Relaxed structures: Au3Cu2Ge

In Au3Cu2Ge, one Ge atom in 4 was replaced by As, Sb or Pb. All runs used one cell of 24 atoms, in which the atoms and the lattice relaxed.

Au3Cu2Ge (P4/mmm), relaxed in r2SCAN (our DFT code):
{"group": "P4/mmm", "cell": {"a": 3.115, "c": 9.715}, "sites": [["Au", "1c", 0.5, 0.5, 0], ["Au", "2h", 0.5, 0.5, 0.3099], ["Cu", "2g", 0, 0, 0.1524], ["Ge", "1b", 0, 0, 0.5]]}

Au3Cu2Ge (P4/mmm), relaxed in PBEsol (Quantum ESPRESSO):
{"group": "P4/mmm", "cell": {"a": 3.099, "c": 9.535}, "sites": [["Au", "1c", 0.5, 0.5, 0], ["Au", "2h", 0.5, 0.5, 0.3121], ["Cu", "2g", 0, 0, 0.1535], ["Ge", "1b", 0, 0, 0.5]]}

Au3Cu2Ge (P4/mmm), relaxed in r2SCAN+SOC (our DFT code):
{"group": "P4/mmm", "cell": {"a": 3.119, "c": 9.625}, "sites": [["Au", "1c", 0.5, 0.5, 0], ["Au", "2h", 0.5, 0.5, 0.3102], ["Cu", "2g", 0, 0, 0.1525], ["Ge", "1b", 0, 0, 0.5]]}

Au3Cu2Ge (P4/mmm), relaxed in HISS (our DFT code):
{"group": "P4/mmm", "cell": {"a": 3.132, "c": 9.666}, "sites": [["Au", "1c", 0.5, 0.5, 0], ["Au", "2h", 0.5, 0.5, 0.3135], ["Cu", "2g", 0, 0, 0.1548], ["Ge", "1b", 0, 0, 0.5]]}

Au3Cu2Ge (P4/mmm), relaxed in HSE06 (our DFT code):
{"group": "P4/mmm", "cell": {"a": 3.138, "c": 9.677}, "sites": [["Au", "1c", 0.5, 0.5, 0], ["Au", "2h", 0.5, 0.5, 0.3129], ["Cu", "2g", 0, 0, 0.1543], ["Ge", "1b", 0, 0, 0.5]]}

As substituting for Ge in Au3Cu2Ge (P4/mmm), 1 in 4, relaxed in r2SCAN (our DFT code):
{"group": "I4/mmm", "cell": {"a": 6.299, "c": 19.056}, "sites": [["As", "2a", 0, 0, 0], ["Au", "8f", 0.25, 0.25, 0.25], ["Au", "16m", 0.2485, 0.2485, 0.4049], ["Cu", "4e", 0, 0, 0.1734], ["Cu", "4e", 0, 0, 0.3261], ["Cu", "8g", 0, 0.5, 0.1737], ["Ge", "2b", 0, 0, 0.5], ["Ge", "4c", 0, 0.5, 0]]}

As substituting for Ge in Au3Cu2Ge (P4/mmm), 1 in 4, relaxed in PBEsol (Quantum ESPRESSO):
{"group": "I4/mmm", "cell": {"a": 6.251, "c": 18.794}, "sites": [["As", "2a", 0, 0, 0], ["Au", "8f", 0.25, 0.25, 0.25], ["Au", "16m", 0.2486, 0.2486, 0.4059], ["Cu", "4e", 0, 0, 0.1728], ["Cu", "4e", 0, 0, 0.3265], ["Cu", "8g", 0, 0.5, 0.1732], ["Ge", "2b", 0, 0, 0.5], ["Ge", "4c", 0, 0.5, 0]]}

As substituting for Ge in Au3Cu2Ge (P4/mmm), 1 in 4, relaxed in r2SCAN+SOC (our DFT code):
{"group": "I4/mmm", "cell": {"a": 6.299, "c": 18.931}, "sites": [["As", "2a", 0, 0, 0], ["Au", "8f", 0.25, 0.25, 0.25], ["Au", "16m", 0.2483, 0.2483, 0.4049], ["Cu", "4e", 0, 0, 0.1732], ["Cu", "4e", 0, 0, 0.326], ["Cu", "8g", 0, 0.5, 0.1737], ["Ge", "2b", 0, 0, 0.5], ["Ge", "4c", 0, 0.5, 0]]}

As substituting for Ge in Au3Cu2Ge (P4/mmm), 1 in 4, relaxed in HISS (our DFT code) (doubtful: it relaxed to a cell whose proportions differ from the given one's by over 8%):
{"group": "I4/mmm", "cell": {"a": 6.559, "c": 17.66}, "sites": [["As", "2a", 0, 0, 0], ["Au", "8f", 0.25, 0.25, 0.25], ["Au", "16m", 0.2476, 0.2476, 0.4102], ["Cu", "4e", 0, 0, 0.1694], ["Cu", "4e", 0, 0, 0.3288], ["Cu", "8g", 0, 0.5, 0.1705], ["Ge", "2b", 0, 0, 0.5], ["Ge", "4c", 0, 0.5, 0]]}

As substituting for Ge in Au3Cu2Ge (P4/mmm), 1 in 4, relaxed in HSE06 (our DFT code) (doubtful: it relaxed to a cell whose proportions differ from the given one's by over 8%):
{"group": "I4/mmm", "cell": {"a": 6.566, "c": 17.704}, "sites": [["As", "2a", 0, 0, 0], ["Au", "8f", 0.25, 0.25, 0.25], ["Au", "16m", 0.2478, 0.2478, 0.4098], ["Cu", "4e", 0, 0, 0.17], ["Cu", "4e", 0, 0, 0.3285], ["Cu", "8g", 0, 0.5, 0.171], ["Ge", "2b", 0, 0, 0.5], ["Ge", "4c", 0, 0.5, 0]]}

Sb substituting for Ge in Au3Cu2Ge (P4/mmm), 1 in 4, relaxed in r2SCAN (our DFT code):
{"group": "I4/mmm", "cell": {"a": 6.303, "c": 19.403}, "sites": [["Au", "8f", 0.25, 0.25, 0.25], ["Au", "16m", 0.2436, 0.2436, 0.4017], ["Cu", "4e", 0, 0, 0.1734], ["Cu", "4e", 0, 0, 0.3224], ["Cu", "8g", 0, 0.5, 0.1751], ["Ge", "2b", 0, 0, 0.5], ["Ge", "4c", 0, 0.5, 0], ["Sb", "2a", 0, 0, 0]]}

Sb substituting for Ge in Au3Cu2Ge (P4/mmm), 1 in 4, relaxed in PBEsol (Quantum ESPRESSO):
{"group": "I4/mmm", "cell": {"a": 6.26, "c": 19.093}, "sites": [["Au", "8f", 0.25, 0.25, 0.25], ["Au", "16m", 0.2434, 0.2434, 0.4029], ["Cu", "4e", 0, 0, 0.1726], ["Cu", "4e", 0, 0, 0.3229], ["Cu", "8g", 0, 0.5, 0.1745], ["Ge", "2b", 0, 0, 0.5], ["Ge", "4c", 0, 0.5, 0], ["Sb", "2a", 0, 0, 0]]}

Sb substituting for Ge in Au3Cu2Ge (P4/mmm), 1 in 4, relaxed in r2SCAN+SOC (our DFT code):
{"group": "I4/mmm", "cell": {"a": 6.298, "c": 19.307}, "sites": [["Au", "8f", 0.25, 0.25, 0.25], ["Au", "16m", 0.2432, 0.2432, 0.4017], ["Cu", "4e", 0, 0, 0.1732], ["Cu", "4e", 0, 0, 0.3223], ["Cu", "8g", 0, 0.5, 0.1751], ["Ge", "2b", 0, 0, 0.5], ["Ge", "4c", 0, 0.5, 0], ["Sb", "2a", 0, 0, 0]]}

Sb substituting for Ge in Au3Cu2Ge (P4/mmm), 1 in 4, relaxed in HISS (our DFT code):
{"group": "I4/mmm", "cell": {"a": 6.402, "c": 18.88}, "sites": [["Au", "8f", 0.25, 0.25, 0.25], ["Au", "16m", 0.2426, 0.2426, 0.404], ["Cu", "4e", 0, 0, 0.1712], ["Cu", "4e", 0, 0, 0.3234], ["Cu", "8g", 0, 0.5, 0.1735], ["Ge", "2b", 0, 0, 0.5], ["Ge", "4c", 0, 0.5, 0], ["Sb", "2a", 0, 0, 0]]}

Sb substituting for Ge in Au3Cu2Ge (P4/mmm), 1 in 4, relaxed in HSE06 (our DFT code):
{"group": "I4/mmm", "cell": {"a": 6.399, "c": 18.992}, "sites": [["Au", "8f", 0.25, 0.25, 0.25], ["Au", "16m", 0.2428, 0.2428, 0.4037], ["Cu", "4e", 0, 0, 0.1717], ["Cu", "4e", 0, 0, 0.3231], ["Cu", "8g", 0, 0.5, 0.1739], ["Ge", "2b", 0, 0, 0.5], ["Ge", "4c", 0, 0.5, 0], ["Sb", "2a", 0, 0, 0]]}

Pb substituting for Ge in Au3Cu2Ge (P4/mmm), 1 in 4, relaxed in r2SCAN (our DFT code):
{"group": "I4/mmm", "cell": {"a": 6.278, "c": 19.722}, "sites": [["Au", "8f", 0.25, 0.25, 0.25], ["Au", "16m", 0.2408, 0.2408, 0.4004], ["Cu", "4e", 0, 0, 0.1727], ["Cu", "4e", 0, 0, 0.3203], ["Cu", "8g", 0, 0.5, 0.1757], ["Ge", "2b", 0, 0, 0.5], ["Ge", "4c", 0, 0.5, 0], ["Pb", "2a", 0, 0, 0]]}

Pb substituting for Ge in Au3Cu2Ge (P4/mmm), 1 in 4, relaxed in PBEsol (Quantum ESPRESSO):
{"group": "I4/mmm", "cell": {"a": 6.24, "c": 19.362}, "sites": [["Au", "8f", 0.25, 0.25, 0.25], ["Au", "16m", 0.2407, 0.2407, 0.4017], ["Cu", "4e", 0, 0, 0.1721], ["Cu", "4e", 0, 0, 0.321], ["Cu", "8g", 0, 0.5, 0.175], ["Ge", "2b", 0, 0, 0.5], ["Ge", "4c", 0, 0.5, 0], ["Pb", "2a", 0, 0, 0]]}

Pb substituting for Ge in Au3Cu2Ge (P4/mmm), 1 in 4, relaxed in r2SCAN+SOC (our DFT code):
{"group": "I4/mmm", "cell": {"a": 6.283, "c": 19.553}, "sites": [["Au", "8f", 0.25, 0.25, 0.25], ["Au", "16m", 0.2401, 0.2401, 0.4004], ["Cu", "4e", 0, 0, 0.1724], ["Cu", "4e", 0, 0, 0.3202], ["Cu", "8g", 0, 0.5, 0.1755], ["Ge", "2b", 0, 0, 0.5], ["Ge", "4c", 0, 0.5, 0], ["Pb", "2a", 0, 0, 0]]}

Pb substituting for Ge in Au3Cu2Ge (P4/mmm), 1 in 4, relaxed in HISS (our DFT code):
{"group": "I4/mmm", "cell": {"a": 6.323, "c": 19.538}, "sites": [["Au", "8f", 0.25, 0.25, 0.25], ["Au", "16m", 0.2402, 0.2402, 0.4023], ["Cu", "4e", 0, 0, 0.1715], ["Cu", "4e", 0, 0, 0.3213], ["Cu", "8g", 0, 0.5, 0.1745], ["Ge", "2b", 0, 0, 0.5], ["Ge", "4c", 0, 0.5, 0], ["Pb", "2a", 0, 0, 0]]}

Pb substituting for Ge in Au3Cu2Ge (P4/mmm), 1 in 4, relaxed in HSE06 (our DFT code):
{"group": "I4/mmm", "cell": {"a": 6.331, "c": 19.583}, "sites": [["Au", "8f", 0.25, 0.25, 0.25], ["Au", "16m", 0.2401, 0.2401, 0.402], ["Cu", "4e", 0, 0, 0.1717], ["Cu", "4e", 0, 0, 0.321], ["Cu", "8g", 0, 0.5, 0.1747], ["Ge", "2b", 0, 0, 0.5], ["Ge", "4c", 0, 0.5, 0], ["Pb", "2a", 0, 0, 0]]}
